Relaxed structures: TaNb2Au6In3

In TaNb2Au6In3, every Au atom was replaced by Cu, Ag or Hg. Each began in the structure of TaNb2Au6In3, and the atoms and the lattice relaxed within its symmetry.

TaNb2Au6In3 (Cmmm), relaxed in BEEF-vdW (VASP):
{"group": "Cmmm", "cell": {"a": 4.339, "b": 12.937, "c": 8.315}, "sites": [["Au", "4k", 0, 0, 0.2328], ["Au", "8n", 0, 0.3341, 0.2333], ["In", "2c", 0, 0.5, 0.5], ["In", "4j", 0, 0.1669, 0.5], ["Nb", "4i", 0, 0.1665, 0], ["Ta", "2b", 0, 0.5, 0]]}

TaNb2Au6In3 (Cmmm), relaxed in r2SCAN+D3(BJ)+SOC (our DFT code):
{"group": "Cmmm", "cell": {"a": 4.272, "b": 12.778, "c": 7.942}, "sites": [["Au", "4k", 0, 0, 0.2386], ["Au", "8n", 0, 0.3343, 0.2397], ["In", "2c", 0, 0.5, 0.5], ["In", "4j", 0, 0.1669, 0.5], ["Nb", "4i", 0, 0.1669, 0], ["Ta", "2b", 0, 0.5, 0]]}

TaNb2Au6In3 (Cmmm), relaxed in HISS (our DFT code):
{"group": "Cmmm", "cell": {"a": 4.29, "b": 12.811, "c": 7.976}, "sites": [["Au", "4k", 0, 0, 0.2401], ["Au", "8n", 0, 0.3342, 0.2408], ["In", "2c", 0, 0.5, 0.5], ["In", "4j", 0, 0.1669, 0.5], ["Nb", "4i", 0, 0.1668, 0], ["Ta", "2b", 0, 0.5, 0]]}

TaNb2Cu6In3 (Cmmm), relaxed in PBEsol (our DFT code):
{"group": "Cmmm", "cell": {"a": 4.12, "b": 12.372, "c": 7.202}, "sites": [["Cu", "4k", 0, 0, 0.2459], ["Cu", "8n", 0, 0.3347, 0.247], ["In", "2c", 0, 0.5, 0.5], ["In", "4j", 0, 0.1669, 0.5], ["Nb", "4i", 0, 0.1672, 0], ["Ta", "2b", 0, 0.5, 0]]}

TaNb2Cu6In3 (Cmmm), relaxed in BEEF-vdW (VASP):
{"group": "Cmmm", "cell": {"a": 4.196, "b": 12.6, "c": 7.413}, "sites": [["Cu", "4k", 0, 0, 0.243], ["Cu", "8n", 0, 0.3347, 0.2439], ["In", "2c", 0, 0.5, 0.5], ["In", "4j", 0, 0.1669, 0.5], ["Nb", "4i", 0, 0.1669, 0], ["Ta", "2b", 0, 0.5, 0]]}

TaNb2Cu6In3 (Cmmm), relaxed in r2SCAN+D3(BJ)+SOC (our DFT code):
{"group": "Cmmm", "cell": {"a": 4.121, "b": 12.385, "c": 7.172}, "sites": [["Cu", "4k", 0, 0, 0.2477], ["Cu", "8n", 0, 0.3348, 0.2489], ["In", "2c", 0, 0.5, 0.5], ["In", "4j", 0, 0.1669, 0.5], ["Nb", "4i", 0, 0.1671, 0], ["Ta", "2b", 0, 0.5, 0]]}

TaNb2Cu6In3 (Cmmm), relaxed in HSE06 (our DFT code):
{"group": "Cmmm", "cell": {"a": 4.148, "b": 12.468, "c": 7.31}, "sites": [["Cu", "4k", 0, 0, 0.2475], ["Cu", "8n", 0, 0.3345, 0.2482], ["In", "2c", 0, 0.5, 0.5], ["In", "4j", 0, 0.1669, 0.5], ["Nb", "4i", 0, 0.1669, 0], ["Ta", "2b", 0, 0.5, 0]]}

TaNb2Cu6In3 (Cmmm), relaxed in HISS (our DFT code):
{"group": "Cmmm", "cell": {"a": 4.137, "b": 12.415, "c": 7.295}, "sites": [["Cu", "4k", 0, 0, 0.2494], ["Cu", "8n", 0, 0.3346, 0.2501], ["In", "2c", 0, 0.5, 0.5], ["In", "4j", 0, 0.1669, 0.5], ["Nb", "4i", 0, 0.1668, 0], ["Ta", "2b", 0, 0.5, 0]]}

TaNb2Ag6In3 (Cmmm), relaxed in PBEsol (our DFT code):
{"group": "Cmmm", "cell": {"a": 4.114, "b": 12.186, "c": 8.609}, "sites": [["Ag", "4k", 0, 0, 0.2426], ["Ag", "8n", 0, 0.3337, 0.2432], ["In", "2c", 0, 0.5, 0.5], ["In", "4j", 0, 0.1666, 0.5], ["Nb", "4i", 0, 0.1669, 0], ["Ta", "2b", 0, 0.5, 0]]}

TaNb2Ag6In3 (Cmmm), relaxed in BEEF-vdW (VASP):
{"group": "Cmmm", "cell": {"a": 4.182, "b": 12.425, "c": 9.01}, "sites": [["Ag", "4k", 0, 0, 0.2391], ["Ag", "8n", 0, 0.3337, 0.2393], ["In", "2c", 0, 0.5, 0.5], ["In", "4j", 0, 0.1666, 0.5], ["Nb", "4i", 0, 0.1665, 0], ["Ta", "2b", 0, 0.5, 0]]}

TaNb2Ag6In3 (Cmmm), relaxed in r2SCAN+D3(BJ)+SOC (our DFT code):
{"group": "Cmmm", "cell": {"a": 4.137, "b": 12.267, "c": 8.564}, "sites": [["Ag", "4k", 0, 0, 0.2439], ["Ag", "8n", 0, 0.3337, 0.2444], ["In", "2c", 0, 0.5, 0.5], ["In", "4j", 0, 0.1666, 0.5], ["Nb", "4i", 0, 0.1666, 0], ["Ta", "2b", 0, 0.5, 0]]}

TaNb2Ag6In3 (Cmmm), relaxed in HSE06 (our DFT code):
{"group": "Cmmm", "cell": {"a": 4.194, "b": 12.401, "c": 8.579}, "sites": [["Ag", "4k", 0, 0, 0.2434], ["Ag", "8n", 0, 0.3337, 0.2436], ["In", "2c", 0, 0.5, 0.5], ["In", "4j", 0, 0.1666, 0.5], ["Nb", "4i", 0, 0.1664, 0], ["Ta", "2b", 0, 0.5, 0]]}

TaNb2Ag6In3 (Cmmm), relaxed in HISS (our DFT code):
{"group": "Cmmm", "cell": {"a": 4.182, "b": 12.357, "c": 8.584}, "sites": [["Ag", "4k", 0, 0, 0.2453], ["Ag", "8n", 0, 0.3336, 0.2451], ["In", "2c", 0, 0.5, 0.5], ["In", "4j", 0, 0.1667, 0.5], ["Nb", "4i", 0, 0.166, 0], ["Ta", "2b", 0, 0.5, 0]]}

TaNb2Hg6In3 (Cmmm), unstable to distortion according to a learned potential, relaxed in PBEsol (our DFT code) (doubtful: two programs disagree under PBEsol):
{"group": "Cmmm", "cell": {"a": 4.43, "b": 12.544, "c": 9.289}, "sites": [["Hg", "4k", 0, 0, 0.2575], ["Hg", "8n", 0, 0.3239, 0.2025], ["In", "2c", 0, 0.5, 0.5], ["In", "4j", 0, 0.1702, 0.5], ["Nb", "4i", 0, 0.1275, 0], ["Ta", "2b", 0, 0.5, 0]]}

TaNb2Hg6In3 (Cmmm), unstable to distortion according to a learned potential, relaxed in BEEF-vdW (VASP):
{"group": "Cmmm", "cell": {"a": 4.622, "b": 13.222, "c": 9.717}, "sites": [["Hg", "4k", 0, 0, 0.2654], ["Hg", "8n", 0, 0.3213, 0.1858], ["In", "2c", 0, 0.5, 0.5], ["In", "4j", 0, 0.171, 0.5], ["Nb", "4i", 0, 0.1085, 0], ["Ta", "2b", 0, 0.5, 0]]}

TaNb2Hg6In3 (Cmmm), unstable to distortion according to a learned potential, relaxed in r2SCAN+D3(BJ)+SOC (our DFT code):
{"group": "Cmmm", "cell": {"a": 4.43, "b": 12.609, "c": 9.307}, "sites": [["Hg", "4k", 0, 0, 0.2606], ["Hg", "8n", 0, 0.3228, 0.1994], ["In", "2c", 0, 0.5, 0.5], ["In", "4j", 0, 0.1703, 0.5], ["Nb", "4i", 0, 0.1245, 0], ["Ta", "2b", 0, 0.5, 0]]}

TaNb2Hg6In3 (Cmmm), unstable to distortion according to a learned potential, relaxed in HSE06 (our DFT code):
{"group": "Cmmm", "cell": {"a": 4.484, "b": 12.78, "c": 9.5}, "sites": [["Hg", "4k", 0, 0, 0.2599], ["Hg", "8n", 0, 0.3218, 0.1931], ["In", "2c", 0, 0.5, 0.5], ["In", "4j", 0, 0.1695, 0.5], ["Nb", "4i", 0, 0.1184, 0], ["Ta", "2b", 0, 0.5, 0]]}

TaNb2Hg6In3 (Cmmm), unstable to distortion according to a learned potential, relaxed in HISS (our DFT code):
{"group": "Cmmm", "cell": {"a": 4.429, "b": 12.657, "c": 9.488}, "sites": [["Hg", "4k", 0, 0, 0.2554], ["Hg", "8n", 0, 0.3238, 0.1988], ["In", "2c", 0, 0.5, 0.5], ["In", "4j", 0, 0.169, 0.5], ["Nb", "4i", 0, 0.1251, 0], ["Ta", "2b", 0, 0.5, 0]]}

TaNb2Hg6In3 (Cmmm), held on the lattice of TaNb2Au6In3, relaxed in r2SCAN (our DFT code):
{"group": "Cmmm", "cell": {"a": 4.302, "b": 12.851, "c": 8.033}, "sites": [["Hg", "4k", 0, 0, 0.244], ["Hg", "8n", 0, 0.3324, 0.2384], ["In", "2c", 0, 0.5, 0.5], ["In", "4j", 0, 0.1672, 0.5], ["Nb", "4i", 0, 0.1622, 0], ["Ta", "2b", 0, 0.5, 0]]}

TaNb2Hg6In3 (Cmmm), held on the lattice of TaNb2Au6In3, relaxed in PBEsol (our DFT code):
{"group": "Cmmm", "cell": {"a": 4.263, "b": 12.741, "c": 7.995}, "sites": [["Hg", "4k", 0, 0, 0.2431], ["Hg", "8n", 0, 0.3323, 0.238], ["In", "2c", 0, 0.5, 0.5], ["In", "4j", 0, 0.1671, 0.5], ["Nb", "4i", 0, 0.1627, 0], ["Ta", "2b", 0, 0.5, 0]]}

TaNb2Hg6In3 (Cmmm), held on the lattice of TaNb2Au6In3, relaxed in BEEF-vdW (VASP):
{"group": "Cmmm", "cell": {"a": 4.339, "b": 12.938, "c": 8.314}, "sites": [["Hg", "4k", 0, 0, 0.2409], ["Hg", "8n", 0, 0.3321, 0.2341], ["In", "2c", 0, 0.5, 0.5], ["In", "4j", 0, 0.1674, 0.5], ["Nb", "4i", 0, 0.1614, 0], ["Ta", "2b", 0, 0.5, 0]]}

TaNb2Hg6In3 (Cmmm), held on the lattice of TaNb2Au6In3, relaxed in r2SCAN+D3(BJ)+SOC (our DFT code):
{"group": "Cmmm", "cell": {"a": 4.272, "b": 12.776, "c": 7.943}, "sites": [["Hg", "4k", 0, 0, 0.2445], ["Hg", "8n", 0, 0.3326, 0.2405], ["In", "2c", 0, 0.5, 0.5], ["In", "4j", 0, 0.1671, 0.5], ["Nb", "4i", 0, 0.1633, 0], ["Ta", "2b", 0, 0.5, 0]]}

TaNb2Hg6In3 (Cmmm), held on the lattice of TaNb2Au6In3, relaxed in HSE06 (our DFT code):
{"group": "Cmmm", "cell": {"a": 4.304, "b": 12.843, "c": 8.001}, "sites": [["Hg", "4k", 0, 0, 0.2436], ["Hg", "8n", 0, 0.3325, 0.2389], ["In", "2c", 0, 0.5, 0.5], ["In", "4j", 0, 0.1672, 0.5], ["Nb", "4i", 0, 0.1629, 0], ["Ta", "2b", 0, 0.5, 0]]}

TaNb2Hg6In3 (Cmmm), held on the lattice of TaNb2Au6In3, relaxed in HISS (our DFT code):
{"group": "Cmmm", "cell": {"a": 4.291, "b": 12.811, "c": 7.975}, "sites": [["Hg", "4k", 0, 0, 0.2446], ["Hg", "8n", 0, 0.3327, 0.2404], ["In", "2c", 0, 0.5, 0.5], ["In", "4j", 0, 0.1672, 0.5], ["Nb", "4i", 0, 0.1632, 0], ["Ta", "2b", 0, 0.5, 0]]}
